Relaxed structures: TaNbAs2

Films of TaNbAs2 with (010) faces were cut to different thicknesses. Each has the bulk's composition, and bare surfaces. Indices refer to the conventional cell of the ordered crystal (Imm2). On the tetragonal axes of the simpler crystal in which Nb and Ta aren't told apart, (010) is of the type {100}. The in-plane lattice was held at the bulk's, and all atoms relaxed.

The (010) surface of TaNbAs2 (Imm2), 3.4 Å film, relaxed in PBEsol (GPAW):
8
Lattice="11.6017 0 0 0 3.4258 0 0 0 14.7223" pbc="T T F"
As 4.56 1.713 4.887
Nb 5.692 0 6.515
Ta 3.495 1.713 7.106
As 7.539 1.713 7.067
Ta 9.296 0 7.616
As 1.738 0 7.655
Nb 11.493 1.713 8.207
As 10.361 0 9.835

The (010) surface of TaNbAs2 (Imm2), 5.2 Å film, relaxed in PBEsol (GPAW):
12
Lattice="11.6017 0 0 0 3.4258 0 0 0 16.4446" pbc="T T F"
As 1.866 0 6.351
Nb 11.466 1.713 6.409
As 4.633 1.713 6.492
Ta 9.106 0 6.806
Nb 5.568 0 8.222
As 11.131 0 8.222
Ta 2.761 1.713 8.222
As 7.658 1.713 8.222
Ta 9.106 0 9.638
As 4.633 1.713 9.953
Nb 11.466 1.713 10.035
As 1.866 0 10.093

The (010) surface of TaNbAs2 (Imm2), 6.9 Å film, relaxed in PBEsol (GPAW):
16
Lattice="11.6017 0 0 0 3.4258 0 0 0 18.1669" pbc="T T F"
As 4.668 1.713 6.297
As 1.727 0 6.375
Ta 9.114 0 6.717
Nb 11.423 1.713 6.772
Nb 5.832 0 7.918
Ta 2.82 1.713 8.055
As 7.858 1.713 8.195
As 10.732 0 8.572
As 4.931 1.713 9.595
As 2.057 0 9.972
Ta 8.621 0 10.112
Nb 0.031 1.713 10.249
Nb 5.622 0 11.395
Ta 3.313 1.713 11.45
As 7.528 1.713 11.792
As 10.468 0 11.87
